Relaxed structures: FeMn

The crystal structure of FeMn was changed from Pmma to CuPt type or CsCl type. The composition was held, and the atoms and the lattice relaxed within each structure's symmetry.

FeMn (Pmma), relaxed in r2SCAN (VASP) (doubtful):
{"group": "Pmma", "cell": {"a": 3.889, "b": 2.456, "c": 4.237}, "sites": [["Fe", "2e", 0.25, 0, 0.8296], ["Mn", "2f", 0.25, 0.5, 0.3325]]}

FeMn (Pmma), relaxed in PBEsol (GPAW) (doubtful):
{"group": "Pmma", "cell": {"a": 3.895, "b": 2.455, "c": 4.244}, "sites": [["Fe", "2e", 0.25, 0, 0.8302], ["Mn", "2f", 0.25, 0.5, 0.3327]]}

FeMn (Pmma), relaxed in BEEF-vdW (VASP) (doubtful):
{"group": "Pmma", "cell": {"a": 3.936, "b": 2.482, "c": 4.291}, "sites": [["Fe", "2e", 0.25, 0, 0.8301], ["Mn", "2f", 0.25, 0.5, 0.3328]]}

FeMn (R-3m), not the ground state, relaxed in r2SCAN (VASP) (doubtful):
{"group": "R-3m", "cell": {"a": 2.43, "c": 11.944}, "sites": [["Fe", "3b", 0, 0, 0.5], ["Mn", "3a", 0, 0, 0]]}

FeMn (R-3m), not the ground state, relaxed in PBEsol (GPAW) (doubtful):
{"group": "R-3m", "cell": {"a": 2.434, "c": 11.945}, "sites": [["Fe", "3b", 0, 0, 0.5], ["Mn", "3a", 0, 0, 0]]}

FeMn (R-3m), not the ground state, relaxed in BEEF-vdW (VASP) (doubtful):
{"group": "R-3m", "cell": {"a": 2.46, "c": 12.078}, "sites": [["Fe", "3b", 0, 0, 0.5], ["Mn", "3a", 0, 0, 0]]}

FeMn (Pm-3m), spin-polarized, relaxed in r2SCAN (VASP):
{"group": "Pm-3m", "cell": {"a": 2.866}, "sites": [["Fe", "1b", 0.5, 0.5, 0.5], ["Mn", "1a", 0, 0, 0]]}

FeMn (Pm-3m), spin-polarized, relaxed in BEEF-vdW (VASP):
{"group": "Pm-3m", "cell": {"a": 2.82}, "sites": [["Fe", "1b", 0.5, 0.5, 0.5], ["Mn", "1a", 0, 0, 0]]}
